Relaxed structures: K2P3

The amount of As in K2P3 was varied, by putting it in place of one P atom (8-fold site) in cells of 50, 20 and 10 atoms. In each cell the atoms and the lattice relaxed.

As substituting for P (8-fold site) in K2P3 (Fmmm), 3.33% As, relaxed in HSE06:
50
Lattice="8.6804 -4.7048 7.2172 -8.6552 4.7057 7.1878 -4.3466 -9.4113 -7.2106" pbc="T T T"
K -6.516 -7.067 -3.609
K -2.18 -7.061 -3.611
P -2.476 -9.408 -1.088
P -6.809 -4.703 -1.092
P -1.882 -4.707 -1.073
K 0.001 -11.557 0
K 0.005 -7.261 -0.007
K -4.341 -6.848 -0.014
K -4.34 -2.556 -0.009
K 0.004 -2.148 -0.003
P -2.478 -9.394 1.06
P 2.476 -9.42 1.086
P -10.525 -4.699 1.061
P -6.806 -4.7 1.058
P -1.853 -4.701 1.071
P 1.879 -4.702 1.145
P -2.478 -0.003 1.074
P -4.333 -9.4 2.15
P -8.666 -4.708 2.142
P 4.334 -9.424 2.171
P -0.009 -4.707 2.172
P -4.338 -0.004 2.155
K -6.496 -7.058 3.593
K -2.163 -7.058 3.603
K 2.178 -7.059 3.611
K -6.499 -2.396 3.563
K 2.176 -2.351 3.612
K -2.17 -2.348 3.608
P 0.013 -9.4 5.042
P -4.322 -4.714 5.04
P -8.721 0.005 4.964
P 0.009 0.001 5.044
P 4.35 -4.701 5.053
P -1.842 -9.407 6.13
P -6.179 -4.716 6.125
P -2.463 -4.714 6.123
P 2.49 -4.704 6.137
P 6.206 -4.712 6.142
As -6.723 -0.001 6.056
P -1.849 -0.004 6.128
K -4.323 -7.273 7.198
K 0.014 -6.845 7.206
K 0.012 -2.559 7.206
K -4.304 -2.17 7.217
K -4.302 2.165 7.212
P -2.463 -4.715 8.273
P 2.485 -4.698 8.286
P -1.845 0.004 8.277
K -2.157 -2.35 10.795
K 2.181 -2.304 10.778

As substituting for P (8-fold site) in K2P3 (Fmmm), 3.33% As, relaxed in PBEsol:
50
Lattice="8.5389 -4.6393 7.1045 -8.5094 4.6409 7.0702 -4.2769 -9.281 -7.0972" pbc="T T T"
K -6.411 -6.97 -3.554
K -2.145 -6.963 -3.553
P -4.268 -9.277 -2.18
P -2.397 -9.28 -1.094
P -6.653 -4.641 -1.101
P -1.886 -4.644 -1.082
K 0 -11.421 0.001
K 0.004 -7.136 -0.006
K -4.268 -6.776 -0.015
K -4.266 -2.497 -0.01
K 0.002 -2.143 -0.002
P -2.397 -9.261 1.064
P 2.394 -9.287 1.093
P -10.391 -4.631 1.061
P -6.655 -4.632 1.059
P -1.859 -4.634 1.073
P 1.891 -4.634 1.145
P -2.399 0.001 1.08
P -4.263 -9.271 2.157
P 4.263 -9.295 2.183
P -8.523 -4.647 2.151
P -0.004 -4.644 2.181
P -4.269 -0.006 2.168
K -6.386 -6.958 3.534
K -2.126 -6.961 3.543
K -6.39 -2.365 3.502
K -2.132 -2.316 3.548
K 2.144 -6.96 3.554
K 2.139 -2.318 3.555
P -8.569 0.008 4.836
P 0.015 -9.266 4.918
P -4.247 -4.646 4.914
P 4.279 -4.632 4.931
As -6.562 -0.003 5.932
P -1.851 -9.281 6.008
P -6.114 -4.649 6.004
P -2.378 -4.65 6.003
P 2.409 -4.642 6.018
P 6.145 -4.648 6.025
P -1.858 -0.005 6.008
K -4.249 -7.147 7.081
K 0.016 -6.775 7.09
K 0.013 -2.498 7.09
K -4.228 -2.165 7.101
K -4.228 2.16 7.095
P -2.378 -4.649 8.163
P 2.404 -4.63 8.178
P -1.856 0.007 8.166
K -2.119 -2.316 10.622
K 2.148 -2.269 10.604

As substituting for P (8-fold site) in K2P3 (Fmmm), 8.33% As, relaxed in HSE06:
20
Lattice="-0.0274 -4.7209 -7.225 0.0274 -4.7209 7.225 -8.6722 0 -0.0326" pbc="T T T"
P -6.219 -4.721 -6.168
P -2.49 -4.721 -6.108
P -4.373 -4.721 -5.073
K -2.182 -7.039 -3.642
K -2.182 -2.403 -3.642
P -8.667 -4.721 -2.183
P -6.807 -4.721 -1.098
P -1.851 -4.721 -1.066
K -8.658 -7.263 -0.013
K -4.335 -6.878 -0.019
K -4.335 -2.564 -0.019
K -8.658 -2.179 -0.013
P -6.808 -4.721 1.053
P -1.855 -4.721 1.083
P 0.004 -4.721 2.171
K -6.505 -7.076 3.594
K -6.505 -2.366 3.594
P -4.387 -4.721 4.984
P -6.198 -4.721 6.14
As -2.383 -4.721 6.067

As substituting for P (8-fold site) in K2P3 (Fmmm), 8.33% As, relaxed in PBEsol:
20
Lattice="-0.0385 -4.6559 -7.1074 0.0385 -4.6559 7.1074 -8.5227 0 -0.046" pbc="T T T"
P -6.164 -4.656 -6.057
P -2.415 -4.656 -5.996
P -4.307 -4.656 -4.956
K -2.155 -6.934 -3.587
K -2.155 -2.378 -3.587
P -8.518 -4.656 -2.203
P -6.649 -4.656 -1.112
P -1.862 -4.656 -1.068
K -8.507 -7.139 -0.022
K -4.262 -6.808 -0.027
K -4.262 -2.504 -0.027
K -8.507 -2.173 -0.022
P -6.652 -4.656 1.05
P -1.868 -4.656 1.093
P 0 -4.656 2.187
K -6.389 -6.978 3.524
K -6.389 -2.334 3.524
P -4.293 -4.656 4.844
As -2.28 -4.656 5.934
P -6.116 -4.656 6.002

As substituting for P (8-fold site) in K2P3 (Fmmm), 8.33% As, relaxed in r2SCAN:
20
Lattice="-0.0314 -4.6922 -7.1833 0.0314 -4.6922 7.1833 -8.621 0 -0.0375" pbc="T T T"
P -6.203 -4.692 -6.129
P -2.461 -4.692 -6.067
P -4.351 -4.692 -5.028
K -2.175 -6.995 -3.621
K -2.175 -2.39 -3.621
P -8.617 -4.692 -2.194
P -6.751 -4.692 -1.105
P -1.859 -4.692 -1.068
K -8.606 -7.227 -0.015
K -4.309 -6.831 -0.022
K -4.309 -2.554 -0.022
K -8.606 -2.158 -0.015
P -6.752 -4.692 1.053
P -1.863 -4.692 1.089
P 0.002 -4.692 2.181
K -6.467 -7.033 3.568
K -6.467 -2.351 3.568
P -4.351 -4.692 4.929
As -2.342 -4.692 6.019
P -6.169 -4.692 6.086

As substituting for P (8-fold site) in K2P3 (Fmmm), 16.7% As, relaxed in HSE06:
10
Lattice="4.3384 4.7437 0.034 -4.3384 4.7437 -0.034 4.3952 0 7.2958" pbc="T T T"
K 0.016 2.195 0.017
K 0.016 7.293 0.017
P -1.853 4.744 1.082
P 1.88 4.744 1.146
P -0.007 4.744 2.179
K 2.181 2.422 3.633
K 2.181 7.066 3.633
P 4.323 4.744 5.08
P 2.513 4.744 6.235
As 6.33 4.744 6.163

As substituting for P (8-fold site) in K2P3 (Fmmm), 16.7% As, relaxed in PBEsol:
10
Lattice="4.2543 4.6825 0.0482 -4.2543 4.6825 -0.0482 4.3348 0 7.1917" pbc="T T T"
K 0.016 2.195 0.021
K 0.016 7.17 0.021
P -1.866 4.682 1.086
P 1.889 4.682 1.151
P -0.008 4.682 2.189
K 2.144 2.399 3.58
K 2.144 6.966 3.58
P 4.271 4.682 4.965
P 2.448 4.682 6.121
As 6.286 4.682 6.054

As substituting for P (8-fold site) in K2P3 (Fmmm), 16.7% As, relaxed in r2SCAN:
10
Lattice="4.3098 4.7149 0.039 -4.3098 4.7149 -0.039 4.375 0 7.2581" pbc="T T T"
K 0.017 2.176 0.02
K 0.017 7.254 0.02
P -1.861 4.715 1.083
P 1.886 4.715 1.149
P -0.007 4.715 2.187
K 2.165 2.407 3.615
K 2.165 7.023 3.615
P 4.309 4.715 5.033
As 6.32 4.715 6.122
P 2.49 4.715 6.189
